Crystal record: Mg2Co2Cd3 (P63/mmc)

The starting structure is that of Mg5Rh2 (P63/mmc), with Rh replaced by Co, and the Mg on one of its sites replaced by Cd.

Method
VASP relaxed the atoms and the lattice in PBE, with PBE PAW potentials (Mg, Co, Cd), a 520 eV cutoff, Gaussian smearing of 0.1 eV and 4×4×3 k-points along the computed cell's own vectors. The spins are collinear and spin–orbit coupling is left out, so no moment has an orbital part. An atom's moment is the part within a sphere round it, so the atoms' moments needn't add up to the cell's. In a test, such moments on V to Ni lay typically 0.2 to 0.4 μB from measured ordered moments. In a test, a search of spin orders like the one below ended with antiparallel spins for three in four known antiferromagnets, and with parallel ones for seven in eight ferromagnets.

Computing times, on virtual CPUs of a shared Intel Xeon server
Method | k-points | Work | Runs | Total CPU time
PBE (VASP) | 4×4×3 | 1 cell of 28 atoms, relaxed | 4 | 15 h
A total includes any relaxation, mostly from another method's geometry, and further runs for band edges, spin states, other properties or references, whose cells and meshes can differ.

The PBE formation energy is against the pure elements, each relaxed by the same method, and has no fitted corrections. In a test on known compounds, such values lay typically 0.05 eV per atom from measured enthalpies, and over 0.18 in one case of ten.

Structure
The crystal is hexagonal, P63/mmc (No. 194), with a = 8.140 Å, c = 8.885 Å. These and the sites are of the conventional cell, and the computed one has 28 atoms.

Element | Site | Position | Spin moment in PBE (μB)
Mg | 2a | 0, 0, 0 | −0.02
Mg | 6h | 0.0647, 0.5324, 1/4 | −0.01
Co | 2d | 2/3, 1/3, 1/4 | −0.53
Co | 6h | 0.0991, 0.1982, 1/4 | 1.54
Cd | 12k | 0.4066, 0.2033, 0.0401 | −0.01

Results
Property | Method and value
Net spin moment of the 28-atom cell | PBE gives 7.32 μB
Formation energy | PBE gives 0.102 eV/atom
Volume | PBE gives 18.21 Å³ per atom

In PBE the state given has antiparallel spins that don't cancel, and no gap or one of under 0.1 eV. Its spins started with sizes of 2.5 μB on Co. The crystal was first relaxed from a start with parallel spins, and two other patterns of signs were then tried at that geometry. The first state is the one given. The nearest other had antiparallel spins that cancel, and lay 5 meV per atom of Co above it. So small a difference leaves the true order open. The relaxation kept the symmetry of the atoms and their starting spins. Any distortions of under 0.02 Å were then averaged out.

As the formation energy is positive, the crystal is unstable against its elements in this method.